Relaxed structures: Na3LiZn2S4

A uniaxial stress strained Na3LiZn2S4 along [100]. Positive strain is tensile. Indices refer to the conventional cell of the ordered crystal (Imm2). The atoms and the rest of the lattice relaxed, so that the only stress is the imposed one.

Na3LiZn2S4 (Imm2), unstable to distortion according to a learned potential, relaxed in PBE (SIESTA):
{"group": "Imm2", "cell": {"a": 3.953, "b": 8.506, "c": 12.352}, "sites": [["Li", "2b", 0, 0.5, 0.7749], ["Na", "2a", 0, 0, 0.7003], ["Na", "4d", 0, 0.2082, 0.9773], ["S", "2a", 0, 0, 0.3849], ["S", "2b", 0, 0.5, 0.3584], ["S", "4d", 0, 0.2905, 0.6516], ["Zn", "4d", 0, 0.234, 0.2619]]}

Na3LiZn2S4 (Imm2), +0.8% uniaxial strain along [100], relaxed in r2SCAN (VASP):
{"group": "Imm2", "cell": {"a": 3.926, "b": 8.505, "c": 11.836}, "sites": [["Li", "2b", 0, 0.5, 0.7843], ["Na", "2a", 0, 0, 0.677], ["Na", "4d", 0, 0.1976, 0.9776], ["S", "2a", 0, 0, 0.3921], ["S", "2b", 0, 0.5, 0.352], ["S", "4d", 0, 0.2952, 0.6558], ["Zn", "4d", 0, 0.2342, 0.264]]}

Na3LiZn2S4 (Imm2), +0.8% uniaxial strain along [100], relaxed in PBEsol (VASP):
{"group": "Imm2", "cell": {"a": 3.911, "b": 8.446, "c": 11.811}, "sites": [["Li", "2b", 0, 0.5, 0.7852], ["Na", "2a", 0, 0, 0.6752], ["Na", "4d", 0, 0.1987, 0.977], ["S", "2a", 0, 0, 0.3934], ["S", "2b", 0, 0.5, 0.3526], ["S", "4d", 0, 0.2968, 0.6556], ["Zn", "4d", 0, 0.2344, 0.2642]]}

Na3LiZn2S4 (Imm2), +0.8% uniaxial strain along [100], relaxed in PBE (SIESTA):
{"group": "Imm2", "cell": {"a": 3.985, "b": 8.499, "c": 12.332}, "sites": [["Li", "2b", 0, 0.5, 0.7748], ["Na", "2a", 0, 0, 0.7025], ["Na", "4d", 0, 0.209, 0.977], ["S", "2a", 0, 0, 0.3841], ["S", "2b", 0, 0.5, 0.3588], ["S", "4d", 0, 0.2899, 0.6516], ["Zn", "4d", 0, 0.2341, 0.2613]]}

Na3LiZn2S4 (Imm2), +1.6% uniaxial strain along [100], relaxed in r2SCAN (VASP):
{"group": "Imm2", "cell": {"a": 3.957, "b": 8.511, "c": 11.793}, "sites": [["Li", "2b", 0, 0.5, 0.7846], ["Na", "2a", 0, 0, 0.6773], ["Na", "4d", 0, 0.1968, 0.9775], ["S", "2a", 0, 0, 0.3919], ["S", "2b", 0, 0.5, 0.3517], ["S", "4d", 0, 0.295, 0.656], ["Zn", "4d", 0, 0.2338, 0.2638]]}

Na3LiZn2S4 (Imm2), +1.6% uniaxial strain along [100], relaxed in PBEsol (VASP):
{"group": "Imm2", "cell": {"a": 3.942, "b": 8.451, "c": 11.765}, "sites": [["Li", "2b", 0, 0.5, 0.7858], ["Na", "2a", 0, 0, 0.6755], ["Na", "4d", 0, 0.1982, 0.9769], ["S", "2a", 0, 0, 0.3932], ["S", "2b", 0, 0.5, 0.3524], ["S", "4d", 0, 0.2967, 0.6558], ["Zn", "4d", 0, 0.2341, 0.264]]}

Na3LiZn2S4 (Imm2), +1.6% uniaxial strain along [100], relaxed in PBE (SIESTA):
{"group": "Imm2", "cell": {"a": 4.016, "b": 8.5, "c": 12.299}, "sites": [["Li", "2b", 0, 0.5, 0.7754], ["Na", "2a", 0, 0, 0.7027], ["Na", "4d", 0, 0.2083, 0.9772], ["S", "2a", 0, 0, 0.3838], ["S", "2b", 0, 0.5, 0.3584], ["S", "4d", 0, 0.2899, 0.6517], ["Zn", "4d", 0, 0.234, 0.2609]]}

Na3LiZn2S4 (Imm2), +2.4% uniaxial strain along [100], relaxed in r2SCAN (VASP):
{"group": "Imm2", "cell": {"a": 3.988, "b": 8.525, "c": 11.723}, "sites": [["Li", "2b", 0, 0.5, 0.785], ["Na", "2a", 0, 0, 0.6751], ["Na", "4d", 0, 0.1961, 0.9774], ["S", "2a", 0, 0, 0.3922], ["S", "2b", 0, 0.5, 0.3515], ["S", "4d", 0, 0.2949, 0.6566], ["Zn", "4d", 0, 0.234, 0.264]]}

Na3LiZn2S4 (Imm2), +2.4% uniaxial strain along [100], relaxed in PBEsol (VASP):
{"group": "Imm2", "cell": {"a": 3.973, "b": 8.455, "c": 11.719}, "sites": [["Li", "2b", 0, 0.5, 0.7864], ["Na", "2a", 0, 0, 0.6756], ["Na", "4d", 0, 0.1977, 0.9767], ["S", "2a", 0, 0, 0.393], ["S", "2b", 0, 0.5, 0.3522], ["S", "4d", 0, 0.2966, 0.656], ["Zn", "4d", 0, 0.2338, 0.2637]]}

Na3LiZn2S4 (Imm2), +2.4% uniaxial strain along [100], relaxed in PBE (SIESTA):
{"group": "Imm2", "cell": {"a": 4.048, "b": 8.494, "c": 12.274}, "sites": [["Li", "2b", 0, 0.5, 0.7753], ["Na", "2a", 0, 0, 0.7046], ["Na", "4d", 0, 0.209, 0.977], ["S", "2a", 0, 0, 0.3832], ["S", "2b", 0, 0.5, 0.3586], ["S", "4d", 0, 0.2895, 0.6517], ["Zn", "4d", 0, 0.2338, 0.2605]]}

Na3LiZn2S4 (Imm2), +2.4% uniaxial strain along [100], other dimensions held, relaxed in r2SCAN (VASP):
{"group": "Imm2", "cell": {"a": 3.988, "b": 8.508, "c": 11.874}, "sites": [["Li", "2a", 0, 0, 0.7813], ["Na", "2b", 0, 0.5, 0.6862], ["Na", "4d", 0, 0.3002, 0.9779], ["S", "2a", 0, 0, 0.3528], ["S", "2b", 0, 0.5, 0.388], ["S", "4d", 0, 0.2069, 0.6553], ["Zn", "4d", 0, 0.267, 0.2626]]}

Na3LiZn2S4 (Imm2), +2.4% uniaxial strain along [100], other dimensions held, relaxed in PBEsol (VASP):
{"group": "Imm2", "cell": {"a": 3.973, "b": 8.443, "c": 11.857}, "sites": [["Li", "2b", 0, 0.5, 0.7837], ["Na", "2a", 0, 0, 0.6839], ["Na", "4d", 0, 0.2006, 0.977], ["S", "2a", 0, 0, 0.3897], ["S", "2b", 0, 0.5, 0.353], ["S", "4d", 0, 0.2953, 0.6552], ["Zn", "4d", 0, 0.2332, 0.2627]]}

Na3LiZn2S4 (Imm2), +2.4% uniaxial strain along [100], other dimensions held, relaxed in PBE (SIESTA):
{"group": "Imm2", "cell": {"a": 4.048, "b": 8.505, "c": 12.355}, "sites": [["Li", "2b", 0, 0.5, 0.7746], ["Na", "2a", 0, 0, 0.7057], ["Na", "4d", 0, 0.2093, 0.9772], ["S", "2a", 0, 0, 0.3821], ["S", "2b", 0, 0.5, 0.3586], ["S", "4d", 0, 0.2889, 0.652], ["Zn", "4d", 0, 0.2339, 0.2604]]}
